Crystal record: K8SnPbI12 (P2/m)

This crystal was derived from Tl4PbI6 (Pbam) by replacing Tl by K, then replacing 50% of the Pb by Sn in an ordered pattern.

Structure relaxed by PBEsol in the program VASP. Also run on that structure: the hybrid PBE0 (VASP). Relaxed separately: the machine-learned potential PET-OMat-S+D3(BJ).

Computing times, on virtual CPUs of a shared server
Method | k-points | One run
PBEsol (VASP) | 2×1×5 | 4.4 min on 6 CPUs
LAK (VASP) | 2×1×5 | 28 min on 12 CPUs
PBE0 (VASP) | 1×1×3 | 4.5 min on 6 CPUs
PET-OMat-S+D3(BJ) | n/a | under 1 s on 1 CPU
One run is the wall time to compute the 22-atom cell from scratch, at fixed geometry with those k-points, plus any analysis of its bands, orbitals and charges, which differs between methods.

The PBE0 k-mesh misses a band edge, which was reached by a step of 0.23 eV along the PBEsol bands. Spin-orbit coupling is left out of the properties listed below, though the crystal holds I and Pb. The formation energy's elemental references include the I2 molecule.

data_K8SnPbI12
_symmetry_space_group_name_H-M 'P2/m'
_symmetry_Int_Tables_number 10
_cell_length_a 9.865
_cell_length_b 4.494
_cell_length_c 20.046
_cell_angle_alpha 90
_cell_angle_beta 90.11
_cell_angle_gamma 90
loop_
_atom_site_label
_atom_site_fract_x
_atom_site_fract_y
_atom_site_fract_z
I1 0.5563 0 0.2124
I2 0.0559 0 0.2864
I3 0.4464 0.5 0.3887
I4 0.0517 0.5 0.8915
I5 0.1894 0 0.5482
I6 0.3074 0 0.0474
K1 0.6064 0.5 0.0832
K2 0.2338 0.5 0.7023
K3 0.2658 0.5 0.2011
K4 0.1055 0.5 0.4161
Sn1 0 0 0
Pb1 0.5 0 0.5

Method | Band gap (eV) | Formation energy (eV/atom) | Volume per atom (Å³) | Bulk modulus (GPa)
PBEsol | 2.53 | −1.369 | 40.40 | n/a
PBE0 | 4.02 | n/a | n/a | n/a
PET-OMat-S+D3(BJ) | n/a | −1.499 | 40.27 | 13

In PBEsol the gap is indirect; the valence edge is mainly I p and Sn s; the conduction edge is mainly Sn p. Local-orbital PBE in the program CP2K disagrees on the volume per atom, giving 43.86 Å³.

At 0 K, PET-OMat-S+D3(BJ) finds no imaginary vibration in a supercell of 44 atoms.